Relaxed structures: PbO

Sheets with different numbers of (001) layers were taken from layered PbO, stacked as in the bulk. Each sheet stands free in vacuum, and its atoms and in-plane lattice relaxed.

A sheet of PbO (P4/nmm), 1 layer, relaxed in rev-vdW-DF2 (VASP):
4
Lattice="3.9947 0 0 0 3.9947 0 0 0 15.3803" pbc="T T F"
Pb 1.997 0 6.478
O 0 0 7.69
O 1.997 1.997 7.69
Pb 0 1.997 8.902

A sheet of PbO (P4/nmm), 2 layers, relaxed in rev-vdW-DF2 (VASP):
8
Lattice="4.0099 0 0 0 4.0099 0 0 0 20.4197" pbc="T T F"
Pb 2.005 0 6.436
O 0 0 7.64
O 2.005 2.005 7.64
Pb 0 2.005 8.842
Pb 2.005 0 11.578
O 0 0 12.78
O 2.005 2.005 12.78
Pb 0 2.005 13.984

A sheet of PbO (P4/nmm), 3 layers, relaxed in rev-vdW-DF2 (VASP):
12
Lattice="4.0134 0 0 0 4.0134 0 0 0 25.4592" pbc="T T F"
Pb 2.007 0 6.368
O 0 0 7.571
O 2.007 2.007 7.571
Pb 0 2.007 8.772
Pb 2.007 0 11.531
O 0 0 12.73
O 2.007 2.007 12.73
Pb 0 2.007 13.929
Pb 2.007 0 16.687
O 0 0 17.888
O 2.007 2.007 17.888
Pb 0 2.007 19.091
